Relaxed structures: InGa3Al3As7

In InGa3Al3As7, every Al atom was replaced by B or Sb. Each began in the structure of InGa3Al3As7, and the atoms and the lattice relaxed within its symmetry.

InGa3Al3As7 (R3m), relaxed in PBEsol:
{"group": "R3m", "cell": {"a": 4.047, "c": 69.55}, "sites": [["Al", "3a", 0, 0, 0.4298], ["Al", "3a", 0, 0, 0.7163], ["Al", "3a", 0, 0, 0.8568], ["As", "3a", 0, 0, 0.108], ["As", "3a", 0, 0, 0.2484], ["As", "3a", 0, 0, 0.3944], ["As", "3a", 0, 0, 0.5349], ["As", "3a", 0, 0, 0.6812], ["As", "3a", 0, 0, 0.8215], ["As", "3a", 0, 0, 0.9618], ["Ga", "3a", 0, 0, 0.1432], ["Ga", "3a", 0, 0, 0.2837], ["Ga", "3a", 0, 0, 0.5702], ["In", "3a", 0, 0, 0.9996]]}

InGa3B3As7 (R3m), relaxed in r2SCAN:
{"group": "R3m", "cell": {"a": 3.784, "c": 66.105}, "sites": [["As", "3a", 0, 0, 0.1042], ["As", "3a", 0, 0, 0.2472], ["As", "3a", 0, 0, 0.3967], ["As", "3a", 0, 0, 0.5295], ["As", "3a", 0, 0, 0.6892], ["As", "3a", 0, 0, 0.8218], ["As", "3a", 0, 0, 0.9647], ["B", "3a", 0, 0, 0.4279], ["B", "3a", 0, 0, 0.7203], ["B", "3a", 0, 0, 0.8531], ["Ga", "3a", 0, 0, 0.1411], ["Ga", "3a", 0, 0, 0.2839], ["Ga", "3a", 0, 0, 0.5664], ["In", "3a", 0, 0, 0.0039]]}

InGa3Sb3As7 (R3m), unstable to distortion according to a learned potential, relaxed in r2SCAN (doubtful: it relaxed to a cell whose proportions differ from the given one's by over 8%):
{"group": "R3m", "cell": {"a": 3.97, "c": 90.196}, "sites": [["As", "3a", 0, 0, 0.1194], ["As", "3a", 0, 0, 0.2509], ["As", "3a", 0, 0, 0.3921], ["As", "3a", 0, 0, 0.5473], ["As", "3a", 0, 0, 0.6649], ["As", "3a", 0, 0, 0.8231], ["As", "3a", 0, 0, 0.9543], ["Ga", "3a", 0, 0, 0.1486], ["Ga", "3a", 0, 0, 0.2788], ["Ga", "3a", 0, 0, 0.5755], ["In", "3a", 0, 0, 0.9842], ["Sb", "3a", 0, 0, 0.4368], ["Sb", "3a", 0, 0, 0.7094], ["Sb", "3a", 0, 0, 0.8647]]}

InGa3Sb3As7 (R3m), held on the lattice of InGa3Al3As7, relaxed in PBEsol:
{"group": "R3m", "cell": {"a": 4.048, "c": 69.541}, "sites": [["As", "3a", 0, 0, 0.0427], ["As", "3a", 0, 0, 0.1908], ["As", "3a", 0, 0, 0.3267], ["As", "3a", 0, 0, 0.4612], ["As", "3a", 0, 0, 0.6029], ["As", "3a", 0, 0, 0.7521], ["As", "3a", 0, 0, 0.8801], ["Ga", "3a", 0, 0, 0.4273], ["Ga", "3a", 0, 0, 0.7181], ["Ga", "3a", 0, 0, 0.8404], ["In", "3a", 0, 0, 0.0065], ["Sb", "3a", 0, 0, 0.1466], ["Sb", "3a", 0, 0, 0.289], ["Sb", "3a", 0, 0, 0.5657]]}

InGa3Sb3As7 (R3m), held on the lattice of InGa3Al3As7, relaxed in r2SCAN:
{"group": "R3m", "cell": {"a": 4.053, "c": 69.658}, "sites": [["As", "3a", 0, 0, 0.1193], ["As", "3a", 0, 0, 0.2481], ["As", "3a", 0, 0, 0.3969], ["As", "3a", 0, 0, 0.5393], ["As", "3a", 0, 0, 0.6729], ["As", "3a", 0, 0, 0.8098], ["As", "3a", 0, 0, 0.9574], ["Ga", "3a", 0, 0, 0.1593], ["Ga", "3a", 0, 0, 0.282], ["Ga", "3a", 0, 0, 0.573], ["In", "3a", 0, 0, 0.9935], ["Sb", "3a", 0, 0, 0.434], ["Sb", "3a", 0, 0, 0.7106], ["Sb", "3a", 0, 0, 0.854]]}
